Relaxed structures: MgGa2O4

In MgGa2O4, one Ga atom in 16 (4-fold site) was replaced by Zn, In or Sn. All runs used one cell of 56 atoms, in which the atoms and the lattice relaxed.

MgGa2O4 (Imma), relaxed in r2SCAN+rVV10:
{"group": "Imma", "cell": {"a": 5.801, "b": 5.885, "c": 8.223}, "sites": [["Ga", "4b", 0, 0, 0.5], ["Ga", "4e", 0, 0.25, 0.1345], ["Mg", "4d", 0.25, 0.25, 0.75], ["O", "8h", 0, 0.0091, 0.7377], ["O", "8i", 0.2359, 0.25, 0.5005]]}

Zn substituting for Ga (4-fold site) in MgGa2O4 (Imma), 1 in 16, spin-polarized, relaxed in r2SCAN:
{"group": "Fmm2", "cell": {"a": 11.621, "b": 11.828, "c": 16.538}, "sites": [["Ga", "4a", 0, 0, 0.9424], ["Ga", "8b", 0.25, 0.25, 0.1921], ["Ga", "8c", 0, 0.1247, 0.1252], ["Ga", "8c", 0, 0.1257, 0.6254], ["Ga", "8c", 0, 0.2495, 0.3079], ["Ga", "8d", 0.2486, 0, 0.5576], ["Ga", "16e", 0.2495, 0.1247, 0.3745], ["Mg", "8d", 0.1246, 0, 0.7502], ["Mg", "8d", 0.1258, 0, 0.2496], ["Mg", "16e", 0.1249, 0.2488, 0.0002], ["O", "8c", 0, 0.1204, 0.2439], ["O", "8c", 0, 0.1212, 0.7438], ["O", "8c", 0, 0.1283, 0.0066], ["O", "8c", 0, 0.1328, 0.5095], ["O", "8d", 0.118, 0, 0.6258], ["O", "8d", 0.1183, 0, 0.125], ["O", "8d", 0.1307, 0, 0.8747], ["O", "8d", 0.1382, 0, 0.3719], ["O", "16e", 0.1183, 0.2487, 0.1251], ["O", "16e", 0.1321, 0.2496, 0.8754], ["O", "16e", 0.2489, 0.1211, 0.7555], ["O", "16e", 0.2492, 0.1293, 0.4938], ["Zn", "4a", 0, 0, 0.4407]]}

Zn substituting for Ga (4-fold site) in MgGa2O4 (Imma), 1 in 16, spin-polarized, relaxed in PBE:
{"group": "Fmm2", "cell": {"a": 11.782, "b": 11.994, "c": 16.751}, "sites": [["Ga", "4a", 0, 0, 0.9427], ["Ga", "8b", 0.25, 0.25, 0.1924], ["Ga", "8c", 0, 0.1247, 0.1252], ["Ga", "8c", 0, 0.1258, 0.625], ["Ga", "8c", 0, 0.2496, 0.3077], ["Ga", "8d", 0.2488, 0, 0.5573], ["Ga", "16e", 0.2496, 0.1245, 0.3746], ["Mg", "8d", 0.1246, 0, 0.75], ["Mg", "8d", 0.1259, 0, 0.2497], ["Mg", "16e", 0.1248, 0.2491, 0.0002], ["O", "8c", 0, 0.12, 0.2442], ["O", "8c", 0, 0.1208, 0.7437], ["O", "8c", 0, 0.1287, 0.0065], ["O", "8c", 0, 0.1338, 0.5095], ["O", "8d", 0.1182, 0, 0.6259], ["O", "8d", 0.1184, 0, 0.1253], ["O", "8d", 0.1302, 0, 0.8744], ["O", "8d", 0.1387, 0, 0.3717], ["O", "16e", 0.1185, 0.2484, 0.1251], ["O", "16e", 0.1321, 0.2496, 0.8755], ["O", "16e", 0.2487, 0.1207, 0.7554], ["O", "16e", 0.2496, 0.1297, 0.494], ["Zn", "4a", 0, 0, 0.4417]]}

Zn substituting for Ga (4-fold site) in MgGa2O4 (Imma), 1 in 16, spin-polarized, relaxed in r2SCAN+rVV10:
{"group": "Fmm2", "cell": {"a": 11.592, "b": 11.8, "c": 16.502}, "sites": [["Ga", "4a", 0, 0, 0.9423], ["Ga", "8b", 0.25, 0.25, 0.1921], ["Ga", "8c", 0, 0.1247, 0.1252], ["Ga", "8c", 0, 0.1257, 0.6254], ["Ga", "8c", 0, 0.2495, 0.308], ["Ga", "8d", 0.2486, 0, 0.5577], ["Ga", "16e", 0.2495, 0.1247, 0.3746], ["Mg", "8d", 0.1246, 0, 0.7502], ["Mg", "8d", 0.1258, 0, 0.2496], ["Mg", "16e", 0.1249, 0.2489, 0.0002], ["O", "8c", 0, 0.1204, 0.2439], ["O", "8c", 0, 0.1211, 0.7439], ["O", "8c", 0, 0.1284, 0.0065], ["O", "8c", 0, 0.1327, 0.5094], ["O", "8d", 0.118, 0, 0.6258], ["O", "8d", 0.1184, 0, 0.1251], ["O", "8d", 0.1308, 0, 0.8746], ["O", "8d", 0.138, 0, 0.3719], ["O", "16e", 0.1183, 0.2487, 0.125], ["O", "16e", 0.1321, 0.2496, 0.8754], ["O", "16e", 0.2489, 0.121, 0.7555], ["O", "16e", 0.2492, 0.1294, 0.4939], ["Zn", "4a", 0, 0, 0.4406]]}

In substituting for Ga (4-fold site) in MgGa2O4 (Imma), 1 in 16, relaxed in r2SCAN:
{"group": "Fmm2", "cell": {"a": 11.693, "b": 11.85, "c": 16.564}, "sites": [["Ga", "4a", 0, 0, 0.9426], ["Ga", "8b", 0.25, 0.25, 0.1924], ["Ga", "8c", 0, 0.1245, 0.1255], ["Ga", "8c", 0, 0.1274, 0.6265], ["Ga", "8c", 0, 0.2497, 0.3074], ["Ga", "8d", 0.2498, 0, 0.0579], ["Ga", "16e", 0.2465, 0.1253, 0.8739], ["In", "4a", 0, 0, 0.4422], ["Mg", "8d", 0.1243, 0, 0.7494], ["Mg", "8d", 0.1274, 0, 0.2484], ["Mg", "16e", 0.1259, 0.247, 0.0011], ["O", "8c", 0, 0.1195, 0.2446], ["O", "8c", 0, 0.121, 0.7437], ["O", "8c", 0, 0.1277, 0.007], ["O", "8c", 0, 0.1404, 0.5115], ["O", "8d", 0.1171, 0, 0.6243], ["O", "8d", 0.1181, 0, 0.1252], ["O", "8d", 0.1293, 0, 0.8743], ["O", "8d", 0.143, 0, 0.3697], ["O", "16e", 0.1184, 0.2475, 0.1261], ["O", "16e", 0.1317, 0.2491, 0.3752], ["O", "16e", 0.2476, 0.121, 0.7554], ["O", "16e", 0.2487, 0.1288, 0.4933]]}

In substituting for Ga (4-fold site) in MgGa2O4 (Imma), 1 in 16, relaxed in PBE:
{"group": "Fmm2", "cell": {"a": 11.85, "b": 12.014, "c": 16.773}, "sites": [["Ga", "4a", 0, 0, 0.943], ["Ga", "8b", 0.25, 0.25, 0.1928], ["Ga", "8c", 0, 0.1245, 0.1255], ["Ga", "8c", 0, 0.1274, 0.6264], ["Ga", "8c", 0, 0.2497, 0.307], ["Ga", "8d", 0.2498, 0, 0.0575], ["Ga", "16e", 0.2466, 0.1253, 0.8739], ["In", "4a", 0, 0, 0.4426], ["Mg", "8d", 0.1244, 0, 0.7493], ["Mg", "8d", 0.1273, 0, 0.2484], ["Mg", "16e", 0.1259, 0.247, 0.0011], ["O", "8c", 0, 0.1191, 0.2447], ["O", "8c", 0, 0.1205, 0.7437], ["O", "8c", 0, 0.1281, 0.0069], ["O", "8c", 0, 0.1406, 0.5113], ["O", "8d", 0.1173, 0, 0.6244], ["O", "8d", 0.1183, 0, 0.1254], ["O", "8d", 0.1292, 0, 0.8741], ["O", "8d", 0.1426, 0, 0.3697], ["O", "16e", 0.1186, 0.2476, 0.1259], ["O", "16e", 0.1316, 0.2492, 0.3754], ["O", "16e", 0.2477, 0.1206, 0.7554], ["O", "16e", 0.2488, 0.1292, 0.4934]]}

In substituting for Ga (4-fold site) in MgGa2O4 (Imma), 1 in 16, relaxed in r2SCAN+rVV10:
{"group": "Fmm2", "cell": {"a": 11.664, "b": 11.823, "c": 16.526}, "sites": [["Ga", "4a", 0, 0, 0.9425], ["Ga", "8b", 0.25, 0.25, 0.1923], ["Ga", "8c", 0, 0.1245, 0.1255], ["Ga", "8c", 0, 0.1274, 0.6265], ["Ga", "8c", 0, 0.2497, 0.3075], ["Ga", "8d", 0.2499, 0, 0.058], ["Ga", "16e", 0.2465, 0.1253, 0.8739], ["In", "4a", 0, 0, 0.442], ["Mg", "8d", 0.1243, 0, 0.7494], ["Mg", "8d", 0.1274, 0, 0.2484], ["Mg", "16e", 0.126, 0.247, 0.0011], ["O", "8c", 0, 0.1194, 0.2447], ["O", "8c", 0, 0.1209, 0.7438], ["O", "8c", 0, 0.1278, 0.007], ["O", "8c", 0, 0.1404, 0.5114], ["O", "8d", 0.1171, 0, 0.6243], ["O", "8d", 0.1181, 0, 0.1252], ["O", "8d", 0.1293, 0, 0.8742], ["O", "8d", 0.143, 0, 0.3697], ["O", "16e", 0.1184, 0.2475, 0.126], ["O", "16e", 0.1317, 0.249, 0.3753], ["O", "16e", 0.2476, 0.121, 0.7553], ["O", "16e", 0.2487, 0.1288, 0.4933]]}

Sn substituting for Ga (4-fold site) in MgGa2O4 (Imma), 1 in 16, relaxed in r2SCAN:
{"group": "Fmm2", "cell": {"a": 11.744, "b": 11.846, "c": 16.585}, "sites": [["Ga", "4a", 0, 0, 0.9428], ["Ga", "8b", 0.25, 0.25, 0.1918], ["Ga", "8c", 0, 0.1246, 0.1253], ["Ga", "8c", 0, 0.1272, 0.6278], ["Ga", "8c", 0, 0.2489, 0.3079], ["Ga", "8d", 0.2499, 0, 0.5583], ["Ga", "16e", 0.2445, 0.126, 0.8737], ["Mg", "8d", 0.1243, 0, 0.7497], ["Mg", "8d", 0.1279, 0, 0.2477], ["Mg", "16e", 0.1263, 0.2473, 0.0012], ["O", "8c", 0, 0.1191, 0.2444], ["O", "8c", 0, 0.1211, 0.7446], ["O", "8c", 0, 0.1286, 0.0068], ["O", "8c", 0, 0.1373, 0.5109], ["O", "8d", 0.1168, 0, 0.6247], ["O", "8d", 0.1179, 0, 0.1248], ["O", "8d", 0.129, 0, 0.8745], ["O", "8d", 0.1451, 0, 0.3698], ["O", "16e", 0.1179, 0.2483, 0.1258], ["O", "16e", 0.1319, 0.2486, 0.3755], ["O", "16e", 0.2476, 0.1211, 0.7552], ["O", "16e", 0.2488, 0.1289, 0.4934], ["Sn", "4a", 0, 0, 0.4395]]}

Sn substituting for Ga (4-fold site) in MgGa2O4 (Imma), 1 in 16, relaxed in PBE:
{"group": "Fmm2", "cell": {"a": 11.9, "b": 12.012, "c": 16.8}, "sites": [["Ga", "4a", 0, 0, 0.943], ["Ga", "8b", 0.25, 0.25, 0.1923], ["Ga", "8c", 0, 0.1246, 0.1252], ["Ga", "8c", 0, 0.1273, 0.6278], ["Ga", "8c", 0, 0.249, 0.3074], ["Ga", "8d", 0.25, 0, 0.5579], ["Ga", "16e", 0.2446, 0.1261, 0.8738], ["Mg", "8d", 0.1244, 0, 0.7496], ["Mg", "8d", 0.1276, 0, 0.2477], ["Mg", "16e", 0.1264, 0.2471, 0.0012], ["O", "8c", 0, 0.1188, 0.2445], ["O", "8c", 0, 0.1206, 0.7447], ["O", "8c", 0, 0.1291, 0.0066], ["O", "8c", 0, 0.1376, 0.5104], ["O", "8d", 0.1168, 0, 0.6248], ["O", "8d", 0.118, 0, 0.125], ["O", "8d", 0.1293, 0, 0.8744], ["O", "8d", 0.1435, 0, 0.37], ["O", "16e", 0.118, 0.2485, 0.1255], ["O", "16e", 0.1317, 0.2486, 0.3757], ["O", "16e", 0.2479, 0.1206, 0.7553], ["O", "16e", 0.2487, 0.1293, 0.4935], ["Sn", "4a", 0, 0, 0.4403]]}

Sn substituting for Ga (4-fold site) in MgGa2O4 (Imma), 1 in 16, relaxed in r2SCAN+rVV10:
{"group": "Fmm2", "cell": {"a": 11.716, "b": 11.818, "c": 16.548}, "sites": [["Ga", "4a", 0, 0, 0.9427], ["Ga", "8b", 0.25, 0.25, 0.1917], ["Ga", "8c", 0, 0.1246, 0.1253], ["Ga", "8c", 0, 0.1272, 0.6278], ["Ga", "8c", 0, 0.2488, 0.308], ["Ga", "8d", 0.2499, 0, 0.5584], ["Ga", "16e", 0.2445, 0.1261, 0.8738], ["Mg", "8d", 0.1243, 0, 0.7497], ["Mg", "8d", 0.1278, 0, 0.2477], ["Mg", "16e", 0.1263, 0.2473, 0.0012], ["O", "8c", 0, 0.119, 0.2445], ["O", "8c", 0, 0.121, 0.7447], ["O", "8c", 0, 0.1287, 0.0067], ["O", "8c", 0, 0.1373, 0.5108], ["O", "8d", 0.1168, 0, 0.6248], ["O", "8d", 0.1179, 0, 0.1248], ["O", "8d", 0.129, 0, 0.8744], ["O", "8d", 0.145, 0, 0.3698], ["O", "16e", 0.1179, 0.2483, 0.1257], ["O", "16e", 0.1319, 0.2485, 0.3756], ["O", "16e", 0.2476, 0.1211, 0.7552], ["O", "16e", 0.2488, 0.1289, 0.4935], ["Sn", "4a", 0, 0, 0.4394]]}
